FeV2NbO8 (C2/m)

FeV2NbO8 was derived from TiV2NbO8 (C2/m; itself made from TiO2 by substitution) by replacing Ti by Fe.

PBE: plane-wave DFT (VASP), gave the structure
PET-OMat-S: machine-learned potential, relaxed for itself

Computing times, on virtual CPUs of a shared server
Method | k-points | One run
PBE (VASP) | 6×6×6 | 4.1 min on 8 CPUs
PET-OMat-S | n/a | under 1 s on 1 CPU
One run is the wall time to compute the 12-atom cell from scratch, at fixed geometry with those k-points, plus any analysis of its bands, orbitals and charges, which differs between methods.

The density of states is a broadened average over interpolated bands, and can be 20% or more from the value at the Fermi level itself. The orbitals' densities at the program's own Fermi level add up to more than the PBE density of states. Two such values in three are over 10% too low, and some by half. PBE often misses the gap of magnetic compounds like this one. Bulk FeV2NbO8 was computed with parallel spins. At its relaxed geometry under PBE, one antiparallel start ends about 50 meV per magnetic atom lower, so the moment, gap and stability given are not the ground state's.

The crystal is monoclinic (C2/m). Its primitive cell in extended XYZ format, in Å:
12
Lattice="0.0107 4.6891 2.8882 0.0107 4.6891 -2.8882 -4.6977 -0.039 0" pbc="T T T"
O -3.315 5.641 1.416
O -0.91 6.119 0
O -3.767 3.22 0
O -1.361 3.699 1.416
O -3.315 5.641 -1.416
O -0.865 1.449 0
O -3.811 7.891 0
O -1.361 3.699 -1.416
Fe -2.349 -0.019 0
V 0.005 2.345 1.444
V 0.005 2.345 -1.444
Nb -2.338 4.67 0

Property | PBE | PET-OMat-S
Formation energy (eV/atom) | −2.177 | n/a
Spin moment per atom (μB) | 0.42 | n/a
Volume per atom (Å³) | 10.60 | 10.96
Bulk modulus (GPa) | n/a | 202
Density of states within 0.4 eV of E_F (states/eV per atom) | 0.61 | n/a

It has no band gap in PBE, and the states at the Fermi level are mainly V d and Fe d.

At 0 K, PET-OMat-S finds it unstable, with imaginary vibration at the zone centre (down to 126i cm⁻¹).